Relaxed structures: Ti3Co3Ge2Si

In Ti3Co3Ge2Si, every Ti atom was replaced by Zr, Hf or Ta. Each began in the structure of Ti3Co3Ge2Si, and the atoms and the lattice relaxed within its symmetry.

Ti3Co3Ge2Si (P-6), relaxed in PBEsol (VASP):
{"group": "P-6", "cell": {"a": 6.033, "c": 3.726}, "sites": [["Co", "3k", 0.2492, 0.0092, 0.5], ["Ge", "1a", 0, 0, 0], ["Ge", "1d", "1/3", "2/3", 0.5], ["Si", "1f", "2/3", "1/3", 0.5], ["Ti", "3j", 0.4396, 0.4338, 0]]}

Ti3Co3Ge2Si (P-6), relaxed in RPBE (our DFT code):
{"group": "P-6", "cell": {"a": 6.154, "c": 3.793}, "sites": [["Co", "3j", 0.251, 0.0103, 0], ["Ge", "1b", 0, 0, 0.5], ["Ge", "1c", "1/3", "2/3", 0], ["Si", "1e", "2/3", "1/3", 0], ["Ti", "3k", 0.4405, 0.4335, 0.5]]}

Ti3Co3Ge2Si (P-6), relaxed in PBE (CP2K):
{"group": "P-6", "cell": {"a": 6.12, "c": 3.77}, "sites": [["Co", "3j", 0.2511, 0.0106, 0], ["Ge", "1b", 0, 0, 0.5], ["Ge", "1c", "1/3", "2/3", 0], ["Si", "1e", "2/3", "1/3", 0], ["Ti", "3k", 0.4405, 0.4332, 0.5]]}

Zr3Co3Ge2Si (P-6), spin-polarized, relaxed in RPBE (our DFT code) (doubtful):
{"group": "P-6", "cell": {"a": 6.477, "c": 3.883}, "sites": [["Co", "3j", 0.248, 0.0102, 0], ["Ge", "1b", 0, 0, 0.5], ["Ge", "1c", "1/3", "2/3", 0], ["Si", "1e", "2/3", "1/3", 0], ["Zr", "3k", 0.4285, 0.4236, 0.5]]}

Hf3Co3Ge2Si (P-6), spin-polarized, relaxed in PBEsol (VASP):
{"group": "P-6", "cell": {"a": 6.26, "c": 3.829}, "sites": [["Co", "3j", 0.247, 0.0096, 0], ["Ge", "1b", 0, 0, 0.5], ["Ge", "1c", "1/3", "2/3", 0], ["Hf", "3k", 0.4322, 0.4275, 0.5], ["Si", "1e", "2/3", "1/3", 0]]}

Hf3Co3Ge2Si (P-6), spin-polarized, relaxed in RPBE (our DFT code) (doubtful):
{"group": "P-6", "cell": {"a": 6.427, "c": 3.865}, "sites": [["Co", "3j", 0.2498, 0.0106, 0], ["Ge", "1b", 0, 0, 0.5], ["Ge", "1c", "1/3", "2/3", 0], ["Hf", "3k", 0.4307, 0.4251, 0.5], ["Si", "1e", "2/3", "1/3", 0]]}

Ta3Co3Ge2Si (P-6), relaxed in RPBE (our DFT code):
{"group": "P-6", "cell": {"a": 6.304, "c": 3.717}, "sites": [["Co", "3j", 0.2593, 0.0101, 0], ["Ge", "1b", 0, 0, 0.5], ["Ge", "1c", "1/3", "2/3", 0], ["Si", "1e", "2/3", "1/3", 0], ["Ta", "3k", 0.4245, 0.4175, 0.5]]}

Ta3Co3Ge2Si (P-6), relaxed in r2SCAN (our DFT code):
{"group": "P-6", "cell": {"a": 6.217, "c": 3.668}, "sites": [["Co", "3j", 0.2594, 0.0099, 0], ["Ge", "1b", 0, 0, 0.5], ["Ge", "1c", "1/3", "2/3", 0], ["Si", "1e", "2/3", "1/3", 0], ["Ta", "3k", 0.4245, 0.4182, 0.5]]}

Ta3Co3Ge2Si (P-6), relaxed in PBE (CP2K):
{"group": "P-6", "cell": {"a": 6.269, "c": 3.693}, "sites": [["Co", "3j", 0.2598, 0.0106, 0], ["Ge", "1b", 0, 0, 0.5], ["Ge", "1c", "1/3", "2/3", 0], ["Si", "1e", "2/3", "1/3", 0], ["Ta", "3k", 0.4251, 0.4177, 0.5]]}

Zr3Co3Ge2Si (P-6), held on the lattice of Ti3Co3Ge2Si, relaxed in PBEsol (VASP):
{"group": "P-6", "cell": {"a": 6.033, "c": 3.725}, "sites": [["Co", "3k", 0.2432, 0.0076, 0.5], ["Ge", "1a", 0, 0, 0], ["Ge", "1d", "1/3", "2/3", 0.5], ["Si", "1f", "2/3", "1/3", 0.5], ["Zr", "3j", 0.4306, 0.4273, 0]]}

Zr3Co3Ge2Si (P-6), held on the lattice of Ti3Co3Ge2Si, relaxed in RPBE (our DFT code):
{"group": "P-6", "cell": {"a": 6.154, "c": 3.792}, "sites": [["Co", "3j", 0.2444, 0.0084, 0], ["Ge", "1b", 0, 0, 0.5], ["Ge", "1c", "1/3", "2/3", 0], ["Si", "1e", "2/3", "1/3", 0], ["Zr", "3k", 0.4313, 0.4274, 0.5]]}
